B7N3Sb2As2 (P1)

This crystal was built from Ga7N3As4 (R3; itself made from GaAs by substitution) by replacing 50% of the As by Sb in an ordered pattern, then replacing Ga by B.

How was it computed?
The geometry is from r2SCAN (VASP, 520 eV cutoff). Single-point runs followed with the hybrid HSE06 (VASP). Values from PBEsol (VASP) follow a separate relaxation.

Computing times, on virtual CPUs of a shared Intel Xeon server
Method | k-points | One run
r2SCAN (VASP) | 5×5×5 | 3.8 min on 2 CPUs
PBEsol (VASP) | 5×5×5 | 3.6 min on 1 CPU
HSE06 (VASP) | 3×3×3 | 3.6 min on 16 CPUs
One run is the wall time to compute the 14-atom cell from scratch, at fixed geometry with those k-points, plus any analysis of its bands, orbitals and charges, which differs between methods.

Spin-orbit coupling is left out of the properties listed below, though the crystal holds Sb. Optical values are for the mean permittivity over polarisations, from direct transitions, broadened by 0.1 eV or more, and lack excitons, local fields and phonons. They have a k-mesh of their own (8×8×8), which can leave them a few per cent off. For HSE06 they come from the transitions of r2SCAN, all moved by the difference between the direct gaps, which can jump by a few tenths of an eV where that gap changes its k-point or its bands. The onset of absorption is not the band gap. In tests on known crystals, it was typically 23% too low in PBEsol and 8% too low in r2SCAN, but 9% too high with the hybrid HSE06.

Where are the atoms?
The crystal is triclinic (P1). Its primitive cell in extended XYZ format, in Å:
14
Lattice="4.1729 2.4067 2.6148 -4.1646 2.3989 2.6087 -0.0026 -4.7666 2.5754" pbc="T T T"
N -0.656 -1.553 4.607
N 1.691 0.261 4.557
N -1.036 1.409 4.537
B -0.02 4.669 5.266
B 1.041 -1.165 4.986
B -1.487 -0.22 5.016
B -1.033 -1.774 2.869
B 0.568 1.491 4.894
B 2.087 0.089 2.758
B -1.101 1.785 2.818
Sb -0.015 0.01 2.154
Sb -3.592 -0.613 4.476
As 1.245 3.408 4.463
As 2.356 -2.728 4.462

What is known of its stability?
In r2SCAN it is unstable against its elements.

What does the calculation predict?
Property | Method and value
Band gap (eV) | r2SCAN gives 1.52, HSE06 gives 2.05, PBEsol gives 1.15
Formation energy (eV/atom) | r2SCAN gives 0.256, PBEsol gives 0.214
Volume per atom (Å³) | r2SCAN gives 11.10, PBEsol gives 10.90
Onset of strong absorption (10 per μm), in eV | r2SCAN gives 2.83, HSE06 gives 3.25, PBEsol gives 2.42

In r2SCAN the gap is indirect. MS1 in the program VASP has no result, as its relaxation didn't settle in 14 steps. The machine-learned potential SevenNet-l3i5 has no result, as it relaxes the crystal to another structure.